Hexagonal InBNP from first principles

This crystal was modelled from AlBNP (P-6m2; itself made from BN by substitution) by replacing Al by In.

VASP relaxed the cell in PBE+D3(BJ), with PBE PAW potentials (B, N, P, In_d), a 520 eV cutoff, Gaussian smearing of 0.02 eV. A copy was also relaxed with r2SCAN+D3(BJ) (GPAW) and PBE+D2 (ABINIT).

Computing times, on virtual CPUs of a shared server
Method | k-points | One run
PBE+D3(BJ) (VASP) | 10×10×4 | not given
PBE+D2 (ABINIT) | 10×10×4 | 3.4 min on 2 CPUs
r2SCAN+D3(BJ) (GPAW) | 10×10×4 | not given
One run is the wall time to compute the 4-atom cell from scratch, at fixed geometry with those k-points, plus any analysis of its bands, orbitals and charges, which differs between methods.

A machine-learned potential finds that this structure, once disturbed, distorts and gains at least 424 meV per atom. The formation energy's elemental references include orthorhombic P.

{"space_group": "P-6m2 (No. 187)", "abc_angstrom": [3.413, 3.413, 6.748], "angles": [90, 90, 120], "sites": [["B", "1b", 0, 0, 0.5], ["N", "1e", 0.6667, 0.3333, 0], ["In", "1a", 0, 0, 0], ["P", "1d", 0.3333, 0.6667, 0.5]]}

In has 3 N at 1.97 Å; B has 3 P at 1.97 Å.

At 0 K, PBE+D3(BJ) finds it unstable, with imaginary vibration at the zone centre (down to 138i cm⁻¹). In PBE+D3(BJ) it is unstable against its elements.

Formation energy (eV/atom): PBE+D3(BJ) gives 0.400, r2SCAN+D3(BJ) gives 0.293, PBE+D2 gives 0.440
Volume per atom (Å³): PBE+D3(BJ) gives 17.01, r2SCAN+D3(BJ) gives 17.31, PBE+D2 gives 16.36
Bulk modulus (GPa): PBE+D3(BJ) gives 68
Highest TO phonon at Γ (cm⁻¹): PBE+D3(BJ) gives 744

It has no band gap in PBE+D3(BJ).